Relaxed structures: EuBi2O4Br

In EuBi2O4Br, one Eu atom in 4 was replaced by Ca, Ti or Y. All runs used one cell of 32 atoms, in which the atoms and the lattice relaxed.

EuBi2O4Br (P4/mmm), spin-polarized, relaxed in PBEsol:
{"group": "P4/mmm", "cell": {"a": 3.892, "c": 9.148}, "sites": [["Bi", "2h", 0.5, 0.5, 0.2748], ["Br", "1b", 0, 0, 0.5], ["Eu", "1a", 0, 0, 0], ["O", "4i", 0, 0.5, 0.1549]]}

EuBi2O4Br (P4/mmm), spin-polarized, relaxed in r2SCAN:
{"group": "P4/mmm", "cell": {"a": 3.911, "c": 9.298}, "sites": [["Bi", "2h", 0.5, 0.5, 0.2702], ["Br", "1b", 0, 0, 0.5], ["Eu", "1a", 0, 0, 0], ["O", "4i", 0, 0.5, 0.1534]]}

Ca substituting for Eu in EuBi2O4Br (P4/mmm), 1 in 4, spin-polarized, relaxed in PBEsol:
{"group": "I4/mmm", "cell": {"a": 7.764, "c": 18.295}, "sites": [["Bi", "16m", 0.2479, 0.2479, 0.1368], ["Br", "4d", 0, 0.5, 0.25], ["Br", "4e", 0, 0, 0.2484], ["Ca", "2a", 0, 0, 0], ["Eu", "2b", 0, 0, 0.5], ["Eu", "4c", 0, 0.5, 0], ["O", "16n", 0, 0.2484, 0.424], ["O", "16n", 0, 0.2538, 0.0778]]}

Ca substituting for Eu in EuBi2O4Br (P4/mmm), 1 in 4, spin-polarized, relaxed in r2SCAN:
{"group": "I4/mmm", "cell": {"a": 7.806, "c": 18.597}, "sites": [["Bi", "16m", 0.2478, 0.2478, 0.1341], ["Br", "4d", 0, 0.5, 0.25], ["Br", "4e", 0, 0, 0.2478], ["Ca", "2a", 0, 0, 0], ["Eu", "2b", 0, 0, 0.5], ["Eu", "4c", 0, 0.5, 0], ["O", "16n", 0, 0.2488, 0.4246], ["O", "16n", 0, 0.2532, 0.0772]]}

Ti substituting for Eu in EuBi2O4Br (P4/mmm), 1 in 4, spin-polarized, relaxed in PBEsol:
32
Lattice="-0.0098 7.7464 -0.0817 -7.7464 0.0098 -0.0817 3.9661 3.7705 9.1468" pbc="T T T"
Ti -7.54 7.532 0.213
O -1.686 7.624 1.102
O 0.113 1.667 1.184
O -5.908 7.631 1.277
O -3.839 1.869 1.411
O -5.851 3.839 1.381
O -1.877 3.83 1.411
O -3.847 5.843 1.381
O 0.107 5.89 1.358
Bi -5.798 1.917 2.432
Bi -1.86 1.852 2.388
Bi -1.926 5.789 2.432
Bi -5.739 5.731 2.496
Br -3.834 3.825 4.408
Br -0.015 3.77 4.446
Br -3.789 7.753 4.364
Br -0.012 7.74 4.469
Bi -1.96 5.729 6.606
Bi 1.962 5.766 6.557
Bi -1.972 9.7 6.63
Bi 1.999 9.688 6.606
O -3.9 5.819 7.521
O 1.919 3.881 7.602
O -1.926 7.736 7.585
O -0.008 9.654 7.585
O -0.013 5.75 7.675
O 1.978 7.742 7.675
O -3.891 9.821 7.876
O -2.083 3.872 7.957
Eu 0.066 7.662 9.043
Eu 0.103 3.802 9.072
Eu 3.926 7.625 9.072

Ti substituting for Eu in EuBi2O4Br (P4/mmm), 1 in 4, spin-polarized, relaxed in r2SCAN:
32
Lattice="-0.0106 7.7825 -0.0893 -7.7825 0.0106 -0.0893 3.9913 3.7807 9.3267" pbc="T T T"
Ti -7.567 7.558 0.218
O -1.687 7.653 1.103
O 0.12 1.667 1.192
O -5.933 7.659 1.283
O -3.852 1.874 1.431
O -1.882 3.844 1.431
O -5.874 3.853 1.395
O -3.862 5.865 1.395
O 0.115 5.914 1.372
Bi -5.823 1.928 2.433
Bi -1.872 1.864 2.394
Bi -1.936 5.814 2.433
Bi -5.763 5.754 2.495
Br -3.802 7.782 4.426
Br -3.852 3.844 4.467
Br -0.008 3.783 4.515
Br -0.015 7.778 4.554
Bi 1.975 5.788 6.722
Bi -1.965 5.749 6.775
Bi -1.976 9.739 6.8
Bi 2.015 9.728 6.775
O 1.922 3.896 7.743
O -3.915 5.851 7.654
O -1.934 7.77 7.733
O -0.007 9.697 7.733
O -0.013 5.773 7.837
O 1.99 7.777 7.837
O -3.906 9.869 8.046
O -2.095 3.887 8.135
Eu 0.115 3.815 9.248
Eu 3.949 7.649 9.248
Eu 0.072 7.692 9.215

Y substituting for Eu in EuBi2O4Br (P4/mmm), 1 in 4, spin-polarized, relaxed in PBEsol:
{"group": "I4/mmm", "cell": {"a": 7.771, "c": 18.266}, "sites": [["Bi", "16m", 0.2489, 0.2489, 0.1371], ["Br", "4d", 0, 0.5, 0.25], ["Br", "4e", 0, 0, 0.25], ["Eu", "2b", 0, 0, 0.5], ["Eu", "4c", 0, 0.5, 0], ["O", "16n", 0, 0.2467, 0.0761], ["O", "16n", 0, 0.2507, 0.4225], ["Y", "2a", 0, 0, 0]]}

Y substituting for Eu in EuBi2O4Br (P4/mmm), 1 in 4, spin-polarized, relaxed in r2SCAN:
{"group": "I4/mmm", "cell": {"a": 7.807, "c": 18.575}, "sites": [["Bi", "16m", 0.249, 0.249, 0.1348], ["Br", "4d", 0, 0.5, 0.25], ["Br", "4e", 0, 0, 0.25], ["Eu", "2b", 0, 0, 0.5], ["Eu", "4c", 0, 0.5, 0], ["O", "16n", 0, 0.2469, 0.0754], ["O", "16n", 0, 0.2506, 0.4232], ["Y", "2a", 0, 0, 0]]}
